Relaxed structures: NiFe

One point defect at a time was put into NiFe: Fe vacancy; Ni vacancy; O interstitial. The perfect cell has 32 atoms. Its lattice was held, and the atoms relaxed.

A neutral Fe vacancy in NiFe (P4/mmm), 32-atom cell, spin-polarized, relaxed in PBEsol:
{"group": "I4/mmm", "cell": {"a": 9.872, "c": 7.067}, "sites": [["Fe", "2b", 0, 0, 0.5], ["Fe", "4c", 0, 0.5, 0], ["Fe", "8h", 0.2488, 0.2488, 0.5], ["Fe", "8i", 0, 0.2443, 0], ["Fe", "8j", 0, 0.2499, 0.5], ["Ni", "16k", 0.1248, 0.3752, 0.25], ["Ni", "16m", 0.124, 0.124, 0.249]]}

A neutral Ni vacancy in NiFe (P4/mmm), 32-atom cell, spin-polarized, relaxed in PBEsol:
{"group": "I4/mmm", "cell": {"a": 9.872, "c": 7.067}, "sites": [["Fe", "16k", 0.1253, 0.3747, 0.25], ["Fe", "16m", 0.124, 0.124, 0.2458], ["Ni", "2b", 0, 0, 0.5], ["Ni", "4c", 0, 0.5, 0], ["Ni", "8h", 0.2499, 0.2499, 0.5], ["Ni", "8i", 0, 0.2495, 0], ["Ni", "8j", 0, 0.2487, 0.5]]}

A neutral O interstitial in NiFe (P4/mmm), 32-atom cell, spin-polarized, relaxed in PBEsol:
{"group": "I4/mmm", "cell": {"a": 9.872, "c": 7.067}, "sites": [["Fe", "4d", 0, 0.5, 0.25], ["Fe", "4e", 0, 0, 0.2365], ["Fe", "8f", 0.25, 0.25, 0.25], ["Fe", "16n", 0, 0.2532, 0.2461], ["Ni", "8h", 0.1258, 0.1258, 0], ["Ni", "8h", 0.1341, 0.1341, 0.5], ["Ni", "16l", 0.1239, 0.3755, 0], ["O", "2b", 0, 0, 0.5]]}
